Relaxed structures: Sc4TeSe3

One point defect at a time was put into Sc4TeSe3: Sc vacancy (site 1 of 3); Sc vacancy (site 3 of 3). The perfect cell has 32 atoms. Its lattice was held, and the atoms relaxed.

Sc4TeSe3 (Pmmm), relaxed in r2SCAN:
{"group": "Pmmm", "cell": {"a": 3.941, "b": 5.587, "c": 7.885}, "sites": [["Sc", "1a", 0, 0, 0], ["Sc", "1c", 0, 0, 0.5], ["Sc", "2t", 0.5, 0.5, 0.2772], ["Se", "1g", 0, 0.5, 0.5], ["Se", "2s", 0.5, 0, 0.2517], ["Te", "1e", 0, 0.5, 0]]}

Sc4TeSe3 (Pmmm), relaxed in PBEsol:
{"group": "Pmmm", "cell": {"a": 3.886, "b": 5.516, "c": 7.797}, "sites": [["Sc", "1a", 0, 0, 0], ["Sc", "1c", 0, 0, 0.5], ["Sc", "2t", 0.5, 0.5, 0.276], ["Se", "1g", 0, 0.5, 0.5], ["Se", "2s", 0.5, 0, 0.2512], ["Te", "1e", 0, 0.5, 0]]}

A neutral Sc vacancy (site 1 of 3) in Sc4TeSe3 (Pmmm), 32-atom cell, relaxed in r2SCAN:
{"group": "Fmmm", "cell": {"a": 11.175, "b": 15.764, "c": 15.77}, "sites": [["Sc", "4b", 0, 0, 0.5], ["Sc", "8c", 0, 0.25, 0.25], ["Sc", "8h", 0, 0.2479, 0], ["Sc", "8i", 0, 0, 0.2495], ["Sc", "32p", 0.2473, 0.1241, 0.1371], ["Se", "8d", 0.25, 0, 0.25], ["Se", "8f", 0.25, 0.25, 0.25], ["Se", "16m", 0, 0.1249, 0.3748], ["Se", "16m", 0, 0.1265, 0.128], ["Te", "8e", 0.25, 0.25, 0], ["Te", "8g", 0.2386, 0, 0]]}

A neutral Sc vacancy (site 1 of 3) in Sc4TeSe3 (Pmmm), 32-atom cell, relaxed in PBEsol:
{"group": "Fmmm", "cell": {"a": 11.033, "b": 15.543, "c": 15.594}, "sites": [["Sc", "4b", 0, 0, 0.5], ["Sc", "8c", 0, 0.25, 0.25], ["Sc", "8h", 0, 0.2486, 0], ["Sc", "8i", 0, 0, 0.2501], ["Sc", "32p", 0.2485, 0.1243, 0.1367], ["Se", "8d", 0.25, 0, 0.25], ["Se", "8f", 0.25, 0.25, 0.25], ["Se", "16m", 0, 0.125, 0.375], ["Se", "16m", 0, 0.1253, 0.1266], ["Te", "8e", 0.25, 0.25, 0], ["Te", "8g", 0.2356, 0, 0]]}

A neutral Sc vacancy (site 3 of 3) in Sc4TeSe3 (Pmmm), 32-atom cell, relaxed in r2SCAN:
{"group": "Fmm2", "cell": {"a": 11.175, "b": 15.764, "c": 15.77}, "sites": [["Sc", "4a", 0, 0, 0.2362], ["Sc", "4a", 0, 0, 0.5142], ["Sc", "4a", 0, 0, 0.7391], ["Sc", "8c", 0, 0.2465, 0.7413], ["Sc", "8c", 0, 0.2495, 0.5122], ["Sc", "16e", 0.2486, 0.1264, 0.8733], ["Sc", "16e", 0.2498, 0.1253, 0.6242], ["Se", "8b", 0.25, 0.25, 0.0001], ["Se", "8b", 0.25, 0.25, 0.2482], ["Se", "8c", 0, 0.1247, 0.1237], ["Se", "8c", 0, 0.1251, 0.6257], ["Se", "8d", 0.2456, 0, 0.4999], ["Se", "8d", 0.2494, 0, 0.248], ["Te", "8c", 0, 0.1204, 0.88], ["Te", "8c", 0, 0.1242, 0.3746]]}

A neutral Sc vacancy (site 3 of 3) in Sc4TeSe3 (Pmmm), 32-atom cell, relaxed in PBEsol:
{"group": "Fmm2", "cell": {"a": 11.033, "b": 15.543, "c": 15.594}, "sites": [["Sc", "4a", 0, 0, 0.2368], ["Sc", "4a", 0, 0, 0.5139], ["Sc", "4a", 0, 0, 0.7402], ["Sc", "8c", 0, 0.2468, 0.7418], ["Sc", "8c", 0, 0.2491, 0.5124], ["Sc", "16e", 0.2486, 0.1268, 0.8724], ["Sc", "16e", 0.2494, 0.1255, 0.6243], ["Se", "8b", 0.25, 0.25, 0.2479], ["Se", "8b", 0.25, 0.25, 0.4996], ["Se", "8c", 0, 0.1235, 0.1225], ["Se", "8c", 0, 0.1248, 0.6262], ["Se", "8d", 0.2476, 0, 0.4993], ["Se", "8d", 0.2494, 0, 0.2481], ["Te", "8c", 0, 0.1192, 0.8819], ["Te", "8c", 0, 0.1241, 0.375]]}
